Relaxed structures: HfZrO4

In HfZrO4, a fraction x of the Zr atoms was replaced by Ti. Every composition used one cell of 12 atoms with 2 of these sites, and the atoms and the lattice relaxed.

HfTiO4 (P4/nbm), unstable to distortion according to a learned potential, relaxed in PBEsol (VASP):
{"group": "P4/nbm", "origin": 2, "cell": {"a": 5.028, "c": 4.854}, "sites": [["Hf", "2a", 0.25, 0.25, 0], ["O", "8m", 0.0545, 0.5545, 0.2439], ["Ti", "2d", 0.25, 0.75, 0.5]]}
